Relaxed structures: IrCoRhAl4

Biaxial strain was applied to IrCoRhAl4 in the (001) plane. Positive strain is tensile. Indices refer to the conventional cell of the ordered crystal (Amm2). The atoms and the rest of the lattice relaxed, so that the only stress is the imposed one.

IrCoRhAl4 (Amm2), relaxed in BEEF-vdW (VASP):
{"group": "Amm2", "cell": {"a": 4.183, "b": 5.748, "c": 8.447}, "sites": [["Al", "4d", 0, 0.2295, 0.9974], ["Al", "4e", 0.5, 0.2419, 0.7544], ["Co", "2a", 0, 0, 0.7373], ["Ir", "2b", 0.5, 0, 0.5036], ["Rh", "2a", 0, 0, 0.2556]]}

IrCoRhAl4 (Amm2), relaxed in r2SCAN+rVV10 (our DFT code):
{"group": "Amm2", "cell": {"a": 4.136, "b": 5.686, "c": 8.344}, "sites": [["Al", "4d", 0, 0.2297, 0.9975], ["Al", "4e", 0.5, 0.2422, 0.7542], ["Co", "2a", 0, 0, 0.737], ["Ir", "2b", 0.5, 0, 0.5037], ["Rh", "2a", 0, 0, 0.256]]}

IrCoRhAl4 (Amm2), -2% biaxial strain in the (001) plane, relaxed in r2SCAN (our DFT code):
{"group": "Amm2", "cell": {"a": 4.064, "b": 5.582, "c": 8.457}, "sites": [["Al", "4d", 0, 0.2294, 0.9971], ["Al", "4e", 0.5, 0.2414, 0.7549], ["Co", "2a", 0, 0, 0.737], ["Ir", "2b", 0.5, 0, 0.504], ["Rh", "2a", 0, 0, 0.255]]}

IrCoRhAl4 (Amm2), -2% biaxial strain in the (001) plane, relaxed in PBEsol (our DFT code):
{"group": "Amm2", "cell": {"a": 4.055, "b": 5.579, "c": 8.45}, "sites": [["Al", "4d", 0, 0.2286, 0.9975], ["Al", "4e", 0.5, 0.2415, 0.7545], ["Co", "2a", 0, 0, 0.7361], ["Ir", "2b", 0.5, 0, 0.5036], ["Rh", "2a", 0, 0, 0.2564]]}

IrCoRhAl4 (Amm2), -2% biaxial strain in the (001) plane, relaxed in BEEF-vdW (VASP):
{"group": "Amm2", "cell": {"a": 4.099, "b": 5.633, "c": 8.548}, "sites": [["Al", "4d", 0, 0.2287, 0.9969], ["Al", "4e", 0.5, 0.241, 0.7552], ["Co", "2a", 0, 0, 0.737], ["Ir", "2b", 0.5, 0, 0.5039], ["Rh", "2a", 0, 0, 0.2548]]}

IrCoRhAl4 (Amm2), -2% biaxial strain in the (001) plane, relaxed in r2SCAN+rVV10 (our DFT code):
{"group": "Amm2", "cell": {"a": 4.053, "b": 5.572, "c": 8.441}, "sites": [["Al", "4d", 0, 0.2291, 0.997], ["Al", "4e", 0.5, 0.2412, 0.755], ["Co", "2a", 0, 0, 0.7369], ["Ir", "2b", 0.5, 0, 0.504], ["Rh", "2a", 0, 0, 0.2551]]}

IrCoRhAl4 (Amm2), -2% biaxial strain in the (001) plane, relaxed in HSE06 (our DFT code):
{"group": "Amm2", "cell": {"a": 4.048, "b": 5.566, "c": 8.445}, "sites": [["Al", "4d", 0, 0.229, 0.9975], ["Al", "4e", 0.5, 0.241, 0.7542], ["Co", "2a", 0, 0, 0.7372], ["Ir", "2b", 0.5, 0, 0.5038], ["Rh", "2a", 0, 0, 0.2557]]}

IrCoRhAl4 (Amm2), -1% biaxial strain in the (001) plane, relaxed in r2SCAN (our DFT code):
{"group": "Amm2", "cell": {"a": 4.105, "b": 5.639, "c": 8.408}, "sites": [["Al", "4d", 0, 0.2298, 0.9973], ["Al", "4e", 0.5, 0.2418, 0.7545], ["Co", "2a", 0, 0, 0.7372], ["Ir", "2b", 0.5, 0, 0.5038], ["Rh", "2a", 0, 0, 0.2554]]}

IrCoRhAl4 (Amm2), -1% biaxial strain in the (001) plane, relaxed in PBEsol (our DFT code):
{"group": "Amm2", "cell": {"a": 4.096, "b": 5.636, "c": 8.399}, "sites": [["Al", "4d", 0, 0.229, 0.9977], ["Al", "4e", 0.5, 0.242, 0.7541], ["Co", "2a", 0, 0, 0.7363], ["Ir", "2b", 0.5, 0, 0.5034], ["Rh", "2a", 0, 0, 0.2567]]}

IrCoRhAl4 (Amm2), -1% biaxial strain in the (001) plane, relaxed in BEEF-vdW (VASP):
{"group": "Amm2", "cell": {"a": 4.141, "b": 5.69, "c": 8.498}, "sites": [["Al", "4d", 0, 0.2291, 0.9972], ["Al", "4e", 0.5, 0.2415, 0.7548], ["Co", "2a", 0, 0, 0.7372], ["Ir", "2b", 0.5, 0, 0.5037], ["Rh", "2a", 0, 0, 0.2552]]}

IrCoRhAl4 (Amm2), -1% biaxial strain in the (001) plane, relaxed in r2SCAN+rVV10 (our DFT code):
{"group": "Amm2", "cell": {"a": 4.095, "b": 5.629, "c": 8.392}, "sites": [["Al", "4d", 0, 0.2294, 0.9973], ["Al", "4e", 0.5, 0.2417, 0.7546], ["Co", "2a", 0, 0, 0.737], ["Ir", "2b", 0.5, 0, 0.5038], ["Rh", "2a", 0, 0, 0.2555]]}

IrCoRhAl4 (Amm2), -1% biaxial strain in the (001) plane, relaxed in HSE06 (our DFT code):
{"group": "Amm2", "cell": {"a": 4.089, "b": 5.623, "c": 8.396}, "sites": [["Al", "4d", 0, 0.2294, 0.9977], ["Al", "4e", 0.5, 0.2416, 0.7538], ["Co", "2a", 0, 0, 0.7372], ["Ir", "2b", 0.5, 0, 0.5036], ["Rh", "2a", 0, 0, 0.2561]]}

IrCoRhAl4 (Amm2), +1% biaxial strain in the (001) plane, relaxed in r2SCAN (our DFT code):
{"group": "Amm2", "cell": {"a": 4.188, "b": 5.753, "c": 8.31}, "sites": [["Al", "4d", 0, 0.2304, 0.9977], ["Al", "4e", 0.5, 0.2429, 0.7538], ["Co", "2a", 0, 0, 0.7371], ["Ir", "2b", 0.5, 0, 0.5036], ["Rh", "2a", 0, 0, 0.2563]]}

IrCoRhAl4 (Amm2), +1% biaxial strain in the (001) plane, relaxed in PBEsol (our DFT code):
{"group": "Amm2", "cell": {"a": 4.179, "b": 5.75, "c": 8.296}, "sites": [["Al", "4d", 0, 0.2296, 0.998], ["Al", "4e", 0.5, 0.2431, 0.7535], ["Co", "2a", 0, 0, 0.7363], ["Ir", "2b", 0.5, 0, 0.5032], ["Rh", "2a", 0, 0, 0.2575]]}

IrCoRhAl4 (Amm2), +1% biaxial strain in the (001) plane, relaxed in BEEF-vdW (VASP):
{"group": "Amm2", "cell": {"a": 4.225, "b": 5.805, "c": 8.396}, "sites": [["Al", "4d", 0, 0.2299, 0.9975], ["Al", "4e", 0.5, 0.2424, 0.7541], ["Co", "2a", 0, 0, 0.7372], ["Ir", "2b", 0.5, 0, 0.5035], ["Rh", "2a", 0, 0, 0.256]]}

IrCoRhAl4 (Amm2), +1% biaxial strain in the (001) plane, relaxed in r2SCAN+rVV10 (our DFT code):
{"group": "Amm2", "cell": {"a": 4.178, "b": 5.743, "c": 8.294}, "sites": [["Al", "4d", 0, 0.23, 0.9976], ["Al", "4e", 0.5, 0.2428, 0.7539], ["Co", "2a", 0, 0, 0.7369], ["Ir", "2b", 0.5, 0, 0.5036], ["Rh", "2a", 0, 0, 0.2564]]}

IrCoRhAl4 (Amm2), +1% biaxial strain in the (001) plane, relaxed in HSE06 (our DFT code):
{"group": "Amm2", "cell": {"a": 4.172, "b": 5.736, "c": 8.294}, "sites": [["Al", "4d", 0, 0.2302, 0.9981], ["Al", "4e", 0.5, 0.2427, 0.7532], ["Co", "2a", 0, 0, 0.7369], ["Ir", "2b", 0.5, 0, 0.5035], ["Rh", "2a", 0, 0, 0.257]]}

IrCoRhAl4 (Amm2), +2% biaxial strain in the (001) plane, relaxed in r2SCAN (our DFT code):
{"group": "Amm2", "cell": {"a": 4.229, "b": 5.81, "c": 8.26}, "sites": [["Al", "4d", 0, 0.2307, 0.9978], ["Al", "4e", 0.5, 0.2435, 0.7536], ["Co", "2a", 0, 0, 0.7369], ["Ir", "2b", 0.5, 0, 0.5036], ["Rh", "2a", 0, 0, 0.2567]]}

IrCoRhAl4 (Amm2), +2% biaxial strain in the (001) plane, relaxed in PBEsol (our DFT code):
{"group": "Amm2", "cell": {"a": 4.22, "b": 5.806, "c": 8.244}, "sites": [["Al", "4d", 0, 0.2299, 0.9981], ["Al", "4e", 0.5, 0.2437, 0.7533], ["Co", "2a", 0, 0, 0.7361], ["Ir", "2b", 0.5, 0, 0.5033], ["Rh", "2a", 0, 0, 0.2579]]}

IrCoRhAl4 (Amm2), +2% biaxial strain in the (001) plane, relaxed in BEEF-vdW (VASP):
{"group": "Amm2", "cell": {"a": 4.267, "b": 5.863, "c": 8.344}, "sites": [["Al", "4d", 0, 0.2302, 0.9976], ["Al", "4e", 0.5, 0.243, 0.7539], ["Co", "2a", 0, 0, 0.7371], ["Ir", "2b", 0.5, 0, 0.5034], ["Rh", "2a", 0, 0, 0.2564]]}

IrCoRhAl4 (Amm2), +2% biaxial strain in the (001) plane, relaxed in r2SCAN+rVV10 (our DFT code):
{"group": "Amm2", "cell": {"a": 4.219, "b": 5.8, "c": 8.244}, "sites": [["Al", "4d", 0, 0.2302, 0.9978], ["Al", "4e", 0.5, 0.2434, 0.7536], ["Co", "2a", 0, 0, 0.7368], ["Ir", "2b", 0.5, 0, 0.5036], ["Rh", "2a", 0, 0, 0.2569]]}

IrCoRhAl4 (Amm2), +2% biaxial strain in the (001) plane, relaxed in HSE06 (our DFT code):
{"group": "Amm2", "cell": {"a": 4.213, "b": 5.793, "c": 8.24}, "sites": [["Al", "4d", 0, 0.2307, 0.9982], ["Al", "4e", 0.5, 0.2433, 0.753], ["Co", "2a", 0, 0, 0.7366], ["Ir", "2b", 0.5, 0, 0.5035], ["Rh", "2a", 0, 0, 0.2575]]}

IrCoRhAl4 (Amm2), +2% biaxial strain in the (001) plane, other dimensions held, relaxed in r2SCAN (our DFT code):
{"group": "Amm2", "cell": {"a": 4.229, "b": 5.81, "c": 8.36}, "sites": [["Al", "4d", 0, 0.2314, 0.998], ["Al", "4e", 0.5, 0.2436, 0.7534], ["Co", "2a", 0, 0, 0.737], ["Ir", "2b", 0.5, 0, 0.5036], ["Rh", "2a", 0, 0, 0.2567]]}

IrCoRhAl4 (Amm2), +2% biaxial strain in the (001) plane, other dimensions held, relaxed in PBEsol (our DFT code):
{"group": "Amm2", "cell": {"a": 4.22, "b": 5.806, "c": 8.348}, "sites": [["Al", "4d", 0, 0.2307, 0.9983], ["Al", "4e", 0.5, 0.2437, 0.7531], ["Co", "2a", 0, 0, 0.7362], ["Ir", "2b", 0.5, 0, 0.5033], ["Rh", "2a", 0, 0, 0.2578]]}

IrCoRhAl4 (Amm2), +2% biaxial strain in the (001) plane, other dimensions held, relaxed in BEEF-vdW (VASP):
{"group": "Amm2", "cell": {"a": 4.267, "b": 5.863, "c": 8.447}, "sites": [["Al", "4d", 0, 0.2309, 0.9978], ["Al", "4e", 0.5, 0.243, 0.7537], ["Co", "2a", 0, 0, 0.7373], ["Ir", "2b", 0.5, 0, 0.5035], ["Rh", "2a", 0, 0, 0.2563]]}

IrCoRhAl4 (Amm2), +2% biaxial strain in the (001) plane, other dimensions held, relaxed in r2SCAN+rVV10 (our DFT code):
{"group": "Amm2", "cell": {"a": 4.219, "b": 5.8, "c": 8.344}, "sites": [["Al", "4d", 0, 0.231, 0.9979], ["Al", "4e", 0.5, 0.2434, 0.7535], ["Co", "2a", 0, 0, 0.7369], ["Ir", "2b", 0.5, 0, 0.5036], ["Rh", "2a", 0, 0, 0.2568]]}

IrCoRhAl4 (Amm2), +2% biaxial strain in the (001) plane, other dimensions held, relaxed in HSE06 (our DFT code):
{"group": "Amm2", "cell": {"a": 4.213, "b": 5.793, "c": 8.345}, "sites": [["Al", "4d", 0, 0.2313, 0.9984], ["Al", "4e", 0.5, 0.2433, 0.7528], ["Co", "2a", 0, 0, 0.7367], ["Ir", "2b", 0.5, 0, 0.5036], ["Rh", "2a", 0, 0, 0.2574]]}
